Crystal record: InSnBr3 (R-3)

The starting structure is a calculated one from the Alexandria database (agm002139002).

How was it computed?
PBEsol: plane-wave DFT (VASP), gave the structure
HSE06: hybrid DFT (VASP), at the PBEsol geometry
MACE-MPA-0: machine-learned potential, relaxed for itself

Computing times, on virtual CPUs of a shared Intel Xeon server
Method | k-points | One run
PBEsol (VASP) | 4×4×4 | not given
r2SCAN (GPAW) | 4×4×4 | 15 min on 6 CPUs
HLE17 (VASP) | 4×4×4 | not given
HSE06 (VASP) | 2×2×2 | not given
MACE-MPA-0 | n/a | under 1 s on 1 CPU
One run is the wall time to compute the 10-atom cell from scratch, at fixed geometry with those k-points, plus any analysis of its bands, orbitals and charges, which differs between methods. Semilocal runs correct the energies, forces and stresses of HSE06 (VASP) for a coarse k-mesh, and a single run's time leaves them out.

The formation energy's elemental references include the Br2 molecule. The HSE06 k-mesh is coarse, which can put its gap about 0.05 eV off.

Where are the atoms?
The crystal is trigonal (R-3). Its primitive cell in POSCAR format:
InSnBr3
1.0
3.864 2.2309 7.1531
-3.864 2.2309 7.1531
0 -4.4617 7.1531
Br In Sn
6 2 2
Direct
0.0511 0.4649 0.7211
0.9489 0.5351 0.2789
0.4649 0.7211 0.0511
0.5351 0.2789 0.9489
0.7211 0.0511 0.4649
0.2789 0.9489 0.5351
0.8531 0.8531 0.8531
0.1469 0.1469 0.1469
0.6622 0.6622 0.6622
0.3378 0.3378 0.3378

In has 6 Br at 3.23 to 3.24 Å; Sn has 6 Br at 2.89 to 3.06 Å.

What does the calculation predict?
Property | PBEsol | HSE06 | MACE-MPA-0
Band gap (eV) | 1.79 | 2.50 | n/a
Formation energy (eV/atom) | −0.813 | n/a | −0.896
Volume per atom (Å³) | 37.00 | n/a | 41.39
Bulk modulus (GPa) | n/a | n/a | 10
Harmonic-mean hole mass (m_e) | 0.56 | 0.55 | n/a
Highest TO phonon at Γ (cm⁻¹) | 143 | n/a | 152

In PBEsol the gap is indirect; the valence edge is mainly Br p and In s; the conduction edge is mainly Sn p and In p. HLE17 in the program VASP disagrees on the harmonic-mean hole mass, giving 0.76 m_e.

What is known of its stability?
At 0 K, PBEsol finds almost no stiffness against one strain.